Relaxed structures: PbHgSSe

In PbHgSSe, every Pb atom was replaced by Mg or Zn. Each began in the structure of PbHgSSe, and the atoms and the lattice relaxed within its symmetry.

PbHgSSe (P2/m), unstable to distortion according to a learned potential, relaxed in MS0 (VASP):
{"group": "P2/m", "cell": {"a": 7.148, "b": 4.144, "c": 7.149, "beta": 109.27}, "sites": [["Hg", "2n", 0.2508, 0.5, 0.7475], ["Pb", "2m", 0.248, 0, 0.2358], ["S", "1b", 0, 0.5, 0], ["S", "1d", 0.5, 0, 0], ["Se", "1c", 0, 0, 0.5], ["Se", "1h", 0.5, 0.5, 0.5]]}

ZnHgSSe (P2/m), unstable to distortion according to a learned potential, relaxed in PBEsol (VASP):
{"group": "P2/m", "cell": {"a": 6.577, "b": 3.823, "c": 6.591, "beta": 108.96}, "sites": [["Hg", "2n", 0.253, 0.5, 0.7602], ["S", "1b", 0, 0.5, 0], ["S", "1d", 0.5, 0, 0], ["Se", "1c", 0, 0, 0.5], ["Se", "1h", 0.5, 0.5, 0.5], ["Zn", "2m", 0.247, 0, 0.2393]]}

ZnHgSSe (P2/m), unstable to distortion according to a learned potential, relaxed in MS0 (VASP):
{"group": "P2/m", "cell": {"a": 6.612, "b": 3.867, "c": 6.624, "beta": 108.54}, "sites": [["Hg", "2n", 0.2522, 0.5, 0.7551], ["S", "1b", 0, 0.5, 0], ["S", "1d", 0.5, 0, 0], ["Se", "1c", 0, 0, 0.5], ["Se", "1h", 0.5, 0.5, 0.5], ["Zn", "2m", 0.2451, 0, 0.2352]]}
